Orthorhombic Au6Cu5 from first principles

The starting structure is a calculated one from the Alexandria database (agm003292827).

How was it computed?
Structure relaxed by r2SCAN in our DFT code. Also run on that structure: the hybrid HSE06 (our DFT code). Relaxed separately: PBEsol (our DFT code).

Computing times, on virtual CPUs of a shared AMD EPYC server
Method | k-points | One run
r2SCAN (our DFT code) | 9×9×9 | 2.9 min on 2 CPUs
r2SCAN (VASP) | 9×9×9 | not given
PBEsol (our DFT code) | 9×9×9 | 2.7 min on 1 CPU
r2SCAN+SOC (our DFT code) | 9×9×9 | 2.8 min on 6 CPUs
HSE06 (our DFT code) | 9×9×9 | 2.7 min on 16 CPUs
HSEsol (our DFT code) | 9×9×9 | 2.2 min on 16 CPUs
One run is the wall time to compute the 11-atom cell from scratch, at fixed geometry with those k-points, plus any analysis of its bands, orbitals and charges, which differs between methods.

HSE06 tends to make a metal's bands too wide and its moments too large, so a GGA is often nearer to measurement. The density of states is a broadened average over interpolated bands, and can be 20% or more from the value at the Fermi level itself.

What does the calculation predict?
Property | Method and value
Formation energy (eV/atom) | r2SCAN gives −0.022, PBEsol gives −0.010
Volume per atom (Å³) | r2SCAN gives 15.30, PBEsol gives 14.95
Bulk modulus (GPa) | PBEsol gives 153
Density of states within 0.4 eV of E_F (states/eV per atom) | r2SCAN gives 0.28, HSE06 gives 0.23, PBEsol gives 0.28
Shear modulus (GPa) | PBEsol gives 39
Debye temperature from elasticity (K) | PBEsol gives 220

It has no band gap in r2SCAN. It has none in HSE06 or HSEsol either.

What is known of its stability?
At 0 K, PBEsol finds no imaginary vibration at the zone centre, though the machine-learned potential MACE-MPA-0 finds a vibration that is very soft or unstable.

Where are the atoms?
The crystal is orthorhombic (Immm). Its primitive cell in extended XYZ format, in Å:
11
Lattice="-4.0675 0 0 0 6.8079 0 2.0337 -3.4039 -6.0771" pbc="T T T"
Cu 0 0 0
Cu -2.034 3.404 -2.159
Cu 0 0 -3.918
Cu 0 3.404 -4.139
Cu -2.034 0 -1.938
Au -2.034 4.946 0
Au -2.034 1.862 0
Au -2.034 -1.622 -4.105
Au 0 5.026 -1.972
Au -2.034 1.622 -4.105
Au 0 1.781 -1.972